Relaxed structures: TiTaC

In TiTaC, one Ti atom in 8 was replaced by Sc, V or Nb. All runs used one cell of 24 atoms, in which the atoms and the lattice relaxed.

TiTaC (Imma), relaxed in PBEsol:
{"group": "Imma", "cell": {"a": 6.124, "b": 6.165, "c": 8.386}, "sites": [["C", "4a", 0, 0, 0], ["C", "4c", 0.25, 0.25, 0.25], ["Ta", "8i", 0.2457, 0.25, 0.9974], ["Ti", "8h", 0, 0.0106, 0.252]]}

Sc substituting for Ti in TiTaC (Imma), 1 in 8, relaxed in PBEsol:
24
Lattice="-6.0805 0 0 0 -6.1216 0.001 0 -0.0008 8.6396" pbc="T T T"
C 0 -6.118 0.011
Ta -4.576 -1.512 0.049
Ta -1.504 -1.512 0.049
Ti -3.04 -3.014 2.137
Ti 0 -3.027 2.141
C -4.562 -1.524 2.161
C -1.518 -1.524 2.161
Ti -3.04 -0.026 2.183
Ti 0 -0.03 2.152
Ta -4.549 -4.595 4.349
Ta -1.532 -4.595 4.349
C -3.04 -3.069 4.266
Ta -4.55 -1.536 4.274
Ta -1.53 -1.536 4.274
C -3.04 -0.004 4.326
Ti -3.04 -6.051 6.47
C -4.589 -4.628 6.478
C -1.491 -4.628 6.478
Ti 0 -3.137 6.494
Sc -3.04 -3.005 6.51
Ti 0 -0.018 6.508
Ta -4.575 -4.599 8.614
Ta -1.505 -4.599 8.614
C 0 -3.059 8.636

V substituting for Ti in TiTaC (Imma), 1 in 8, relaxed in PBEsol:
24
Lattice="-6.2321 0 0 0 -6.2716 0.0029 0 -0.0039 7.9979" pbc="T T T"
C 0 -3.142 0.002
Ta -4.741 -4.702 0.097
Ta -1.491 -4.702 0.097
Ti -3.116 -3.032 1.941
Ti -3.116 -0.123 1.906
C -4.672 -1.574 1.998
C -1.56 -1.574 1.998
Ti 0 -3.023 2.088
Ti 0 -0.124 2.079
Ta -4.601 -4.702 3.904
Ta -1.631 -4.702 3.904
C -3.116 -6.272 4
C -3.116 -3.131 4.041
Ta -4.601 -1.565 4.11
Ta -1.631 -1.565 4.11
Ti 0 -6.13 5.913
Ti 0 -3.246 5.918
C -4.651 -4.68 6.003
C -1.582 -4.68 6.003
Ti -3.116 -6.156 6.086
V -3.116 -3.298 6.053
Ta -4.742 -1.588 7.882
Ta -1.49 -1.588 7.882
C 0 -0.007 7.993

Nb substituting for Ti in TiTaC (Imma), 1 in 8, relaxed in PBEsol:
24
Lattice="-6.2798 0 0 0 -6.2852 0.0043 0 -0.0061 8.0461" pbc="T T T"
C 0 -6.284 0.005
C 0 -3.144 0.01
Ta -4.791 -4.717 0.102
Ta -1.488 -4.717 0.102
Ti -3.14 -3.025 1.918
Ti -3.14 -0.117 1.921
C -4.709 -1.572 2.011
C -1.571 -1.572 2.011
Ti 0 -3.028 2.098
Ti 0 -0.119 2.097
Ta -4.632 -4.717 3.93
Ta -1.648 -4.717 3.93
C -3.14 -6.284 4.024
C -3.14 -3.148 3.999
Ta -4.635 -1.568 4.109
Ta -1.644 -1.568 4.109
Ti 0 -6.171 5.958
C -4.72 -4.735 6.035
C -1.56 -4.735 6.035
Ti 0 -3.266 5.961
Ti -3.14 -6.181 6.121
Nb -3.14 -3.231 6.157
Ta -4.796 -1.579 7.959
Ta -1.484 -1.579 7.959
